Relaxed structures: ScNi4Au

In ScNi4Au, a fraction x of the Ni atoms was replaced by Pt. Every composition used one cell of 6 atoms with 4 of these sites, and the atoms and the lattice relaxed.

ScNi4Au (F-43m), relaxed in r2SCAN (our DFT code):
{"group": "F-43m", "cell": {"a": 6.755}, "sites": [["Au", "4c", 0.25, 0.25, 0.25], ["Ni", "16e", 0.1246, 0.1246, 0.6246], ["Sc", "4a", 0, 0, 0]]}

ScNi4Au (F-43m), relaxed in PBEsol (our DFT code):
{"group": "F-43m", "cell": {"a": 6.724}, "sites": [["Au", "4c", 0.25, 0.25, 0.25], ["Ni", "16e", 0.1247, 0.1247, 0.6247], ["Sc", "4a", 0, 0, 0]]}

ScNi4Au (F-43m), relaxed in SCAN+rVV10 (VASP):
{"group": "F-43m", "cell": {"a": 6.704}, "sites": [["Au", "4c", 0.25, 0.25, 0.25], ["Ni", "16e", 0.1246, 0.1246, 0.6246], ["Sc", "4a", 0, 0, 0]]}

ScNi4Au (F-43m), relaxed in r2SCAN+rVV10 (our DFT code):
{"group": "F-43m", "cell": {"a": 6.729}, "sites": [["Au", "4c", 0.25, 0.25, 0.25], ["Ni", "16e", 0.1246, 0.1246, 0.6246], ["Sc", "4a", 0, 0, 0]]}

ScNi4Au (F-43m), relaxed in HSE06 (our DFT code):
{"group": "F-43m", "cell": {"a": 6.764}, "sites": [["Au", "4c", 0.25, 0.25, 0.25], ["Ni", "16e", 0.1246, 0.1246, 0.6246], ["Sc", "4a", 0, 0, 0]]}

ScNi3PtAu (R3m), relaxed in PBEsol (our DFT code):
{"group": "R3m", "cell": {"a": 4.813, "c": 12.307}, "sites": [["Au", "3a", 0, 0, 0.2418], ["Ni", "9b", 0.0015, 0.5008, 0.1268], ["Pt", "3a", 0, 0, 0.6272], ["Sc", "3a", 0, 0, 0.0005]]}

ScNi3PtAu (R3m), relaxed in r2SCAN+rVV10 (our DFT code):
{"group": "R3m", "cell": {"a": 4.816, "c": 12.346}, "sites": [["Au", "3a", 0, 0, 0.2405], ["Ni", "9b", 0.0019, 0.501, 0.1271], ["Pt", "3a", 0, 0, 0.6276], ["Sc", "3a", 0, 0, 0.0005]]}

ScNi3PtAu (R3m), relaxed in HSE06 (our DFT code):
{"group": "R3m", "cell": {"a": 4.834, "c": 12.408}, "sites": [["Au", "3a", 0, 0, 0.2427], ["Ni", "9b", 0.0015, 0.5008, 0.1266], ["Pt", "3a", 0, 0, 0.6268], ["Sc", "3a", 0, 0, 0.0008]]}

ScNi2Pt2Au (Imm2), relaxed in PBEsol (our DFT code):
{"group": "Imm2", "cell": {"a": 4.843, "b": 5.245, "c": 6.938}, "sites": [["Au", "2b", 0, 0.5, 0.2439], ["Ni", "4c", 0.2499, 0, 0.3775], ["Pt", "4d", 0, 0.2504, 0.6256], ["Sc", "2a", 0, 0, 0.0001]]}

ScNi2Pt2Au (Imm2), relaxed in SCAN+rVV10 (VASP):
{"group": "Imm2", "cell": {"a": 4.829, "b": 5.2, "c": 6.914}, "sites": [["Au", "2b", 0, 0.5, 0.2428], ["Ni", "4c", 0.2492, 0, 0.3776], ["Pt", "4d", 0, 0.2502, 0.6263], ["Sc", "2a", 0, 0, 0.9994]]}

ScNi2Pt2Au (Imm2), relaxed in r2SCAN+rVV10 (our DFT code):
{"group": "Imm2", "cell": {"a": 4.845, "b": 5.271, "c": 6.939}, "sites": [["Au", "2b", 0, 0.5, 0.2427], ["Ni", "4c", 0.2495, 0, 0.3776], ["Pt", "4d", 0, 0.2505, 0.6258], ["Sc", "2a", 0, 0, 0.0004]]}

ScNi2Pt2Au (Imm2), relaxed in HSE06 (our DFT code):
{"group": "Imm2", "cell": {"a": 4.855, "b": 5.274, "c": 6.993}, "sites": [["Au", "2b", 0, 0.5, 0.2451], ["Ni", "4c", 0.2493, 0, 0.3767], ["Pt", "4d", 0, 0.2501, 0.6256], ["Sc", "2a", 0, 0, 0.0003]]}

ScNiPt3Au (R3m), relaxed in PBEsol (our DFT code):
{"group": "R3m", "cell": {"a": 5.239, "c": 11.87}, "sites": [["Au", "3a", 0, 0, 0.2489], ["Ni", "3a", 0, 0, 0.6246], ["Pt", "9b", 0.0007, 0.5003, 0.1251], ["Sc", "3a", 0, 0, 0.0012]]}

ScNiPt3Au (R3m), relaxed in r2SCAN+rVV10 (our DFT code):
{"group": "R3m", "cell": {"a": 5.26, "c": 11.846}, "sites": [["Au", "3a", 0, 0, 0.751], ["Ni", "3a", 0, 0, 0.3755], ["Pt", "9b", 0.167, 0.334, 0.2083], ["Sc", "3a", 0, 0, 0.9987]]}

ScNiPt3Au (R3m), relaxed in HSE06 (our DFT code):
{"group": "R3m", "cell": {"a": 5.267, "c": 11.917}, "sites": [["Au", "3a", 0, 0, 0.7513], ["Ni", "3a", 0, 0, 0.3752], ["Pt", "9b", 0.167, 0.334, 0.2081], ["Sc", "3a", 0, 0, 0.9992]]}

ScPt4Au (F-43m), unstable to distortion according to a learned potential, relaxed in PBEsol (our DFT code):
{"group": "F-43m", "cell": {"a": 7.379}, "sites": [["Au", "4c", 0.25, 0.25, 0.25], ["Pt", "16e", 0.1247, 0.1247, 0.6247], ["Sc", "4a", 0, 0, 0]]}

ScPt4Au (F-43m), unstable to distortion according to a learned potential, relaxed in SCAN+rVV10 (VASP):
{"group": "F-43m", "cell": {"a": 7.328}, "sites": [["Au", "4c", 0.25, 0.25, 0.25], ["Pt", "16e", 0.1246, 0.1246, 0.6246], ["Sc", "4a", 0, 0, 0]]}

ScPt4Au (F-43m), unstable to distortion according to a learned potential, relaxed in r2SCAN+rVV10 (our DFT code):
{"group": "F-43m", "cell": {"a": 7.396}, "sites": [["Au", "4c", 0.25, 0.25, 0.25], ["Pt", "16e", 0.1247, 0.1247, 0.6247], ["Sc", "4a", 0, 0, 0]]}

ScPt4Au (F-43m), unstable to distortion according to a learned potential, relaxed in HSE06 (our DFT code):
{"group": "F-43m", "cell": {"a": 7.412}, "sites": [["Au", "4c", 0.25, 0.25, 0.25], ["Pt", "16e", 0.1248, 0.1248, 0.6248], ["Sc", "4a", 0, 0, 0]]}
